ZrFeAs (Pnma)

The starting structure is Materials Project mp-1207418.

VASP relaxed the atoms and the lattice in PBE, with PBE PAW potentials (Fe_pv, As, Zr_sv), a 520 eV cutoff, Gaussian smearing of 0.1 eV and 7×4×2 k-points along the computed cell's own vectors. The spins are collinear and spin–orbit coupling is left out, so no moment has an orbital part. An atom's moment is the part within a sphere round it, so the atoms' moments needn't add up to the cell's. In a test, such moments on V to Ni lay typically 0.2 to 0.4 μB from measured ordered moments. In a test, a search of spin orders like the one below ended with antiparallel spins for three in four known antiferromagnets, and with parallel ones for seven in eight ferromagnets.

Computing times, on virtual CPUs of a shared Intel Xeon server
Method | k-points | Work | Runs | Total CPU time
PBE (VASP) | 7×4×2 | 1 cell of 24 atoms, relaxed | 8 | 6.7 h
A total includes any relaxation, mostly from another method's geometry, and further runs for band edges, spin states, other properties or references, whose cells and meshes can differ.

The PBE formation energy is against the pure elements, each relaxed by the same method, and has no fitted corrections. In a test on known compounds, such values lay typically 0.05 eV per atom from measured enthalpies, and over 0.18 in one case of ten. It doesn't show whether the crystal is stable against other compounds.

The crystal is orthorhombic (Pnma). Its 24-atom cell in extended XYZ format, in Å:
24
Lattice="0 -3.9124 0 -6.4857 0 0 0 0 -14.4898" pbc="T T T"
Fe -0.944 -0.978 -7.703
Fe -5.541 -2.934 -14.032
Fe -2.299 -2.934 -11.326
Fe -4.187 -0.978 -10.409
Fe -0.944 -0.978 -0.458
Fe -5.541 -2.934 -6.787
Fe -2.299 -2.934 -4.081
Fe -4.187 -0.978 -3.164
As -1.8 -0.978 -10.047
As -4.685 -2.934 -11.687
As -1.443 -2.934 -13.67
As -5.043 -0.978 -8.065
As -1.8 -0.978 -2.802
As -4.685 -2.934 -4.443
As -1.443 -2.934 -6.425
As -5.043 -0.978 -0.82
Zr -3.332 -0.978 -13.116
Zr -3.154 -2.934 -8.619
Zr -6.397 -2.934 -9.493
Zr -0.089 -0.978 -12.241
Zr -3.332 -0.978 -5.871
Zr -3.154 -2.934 -1.374
Zr -6.397 -2.934 -2.249
Zr -0.089 -0.978 -4.996

Spin moments in μB, in the same order of atoms:
PBE: 0.55 −0.50 0.50 0.55 −0.55 0.50 −0.50 −0.55 0.00 0.00 0.00 0.00 0.00 0.00 0.00 0.00 −0.04 −0.04 −0.04 0.04 0.04 0.04 0.04 −0.04

Net spin moment of the 24-atom cell: PBE gives 0.00 μB
Formation energy: PBE gives −0.775 eV/atom
Volume: PBE gives 15.32 Å³ per atom

In PBE the state given has antiparallel spins that cancel, and no gap or one of under 0.1 eV. Its spins started with sizes of 3 μB on Fe. The cell was doubled to hold this order. The crystal was first relaxed from a start with parallel spins, and two other patterns of signs were then tried at that geometry. The lower lay 3 meV per atom of Fe below the first state, so it was relaxed in its turn and is the one given. The first had no atom with a moment of 0.1 μB or more, with a net moment of 0.01 μB for this cell. So small a difference leaves the true order open. The relaxation kept the symmetry of the atoms and their starting spins. Any distortions of under 0.02 Å were then averaged out.